Relaxed structures: ScSbSeTe2

The amount of Cl in ScSbSeTe2 was varied, by putting it in place of one Te atom (next to 3 Sc) in cells of 35, 20 and 10 atoms. In each cell the atoms and the lattice relaxed.

Cl substituting for Te (next to 3 Sc) in ScSbSeTe2 (R3m), 7.14% Cl, relaxed in PBE+D3(BJ) (VASP):
{"group": "R3", "cell": {"a": 10.66, "c": 29.371}, "sites": [["Cl", "3a", 0, 0, 0.4127], ["Sb", "3a", 0, 0, 0.2469], ["Sb", "9b", 0.0492, 0.2374, 0.9124], ["Sb", "9b", 0.1421, 0.7133, 0.248], ["Sc", "3a", 0, 0, 0.0377], ["Sc", "9b", 0.0476, 0.2387, 0.7036], ["Sc", "9b", 0.1418, 0.7148, 0.0359], ["Se", "3a", 0, 0, 0.6521], ["Se", "9b", 0.0468, 0.2385, 0.3183], ["Se", "9b", 0.1411, 0.7102, 0.6523], ["Te", "3a", 0, 0, 0.8517], ["Te", "9b", 0.046, 0.2339, 0.5207], ["Te", "9b", 0.0509, 0.242, 0.0945], ["Te", "9b", 0.1418, 0.7167, 0.4273], ["Te", "9b", 0.1421, 0.7132, 0.8534]]}

Cl substituting for Te (next to 3 Sc) in ScSbSeTe2 (R3m), 12.5% Cl, relaxed in PBE+D3(BJ) (VASP):
{"group": "R3m", "cell": {"a": 8.02, "c": 29.468}, "sites": [["Cl", "3a", 0, 0, 0.7283], ["Sb", "3a", 0, 0, 0.898], ["Sb", "9b", 0.1672, 0.3344, 0.2288], ["Sc", "3a", 0, 0, 0.106], ["Sc", "9b", 0.0006, 0.5003, 0.1059], ["Se", "3a", 0, 0, 0.489], ["Se", "9b", 0.0033, 0.5016, 0.4908], ["Te", "3a", 0, 0, 0.2887], ["Te", "9b", 0.0062, 0.5031, 0.2899], ["Te", "9b", 0.1668, 0.3336, 0.048]]}

Cl substituting for Te (next to 3 Sc) in ScSbSeTe2 (R3m), 25% Cl, relaxed in PBE+D3(BJ) (VASP):
10
Lattice="1.9744 3.4197 0 -1.9744 3.4197 0 -1.9744 -1.1399 20.3305" pbc="T T T"
Cl 0 4.56 1.633
Sc -1.974 3.42 3.094
Se 0 2.28 4.488
Sb 0 4.56 7.161
Te -1.974 3.42 8.981
Te 0 2.28 11.774
Sc -1.974 1.14 13.469
Se -1.974 3.42 15.063
Sb 0 2.28 17.087
Te -1.974 1.14 18.903
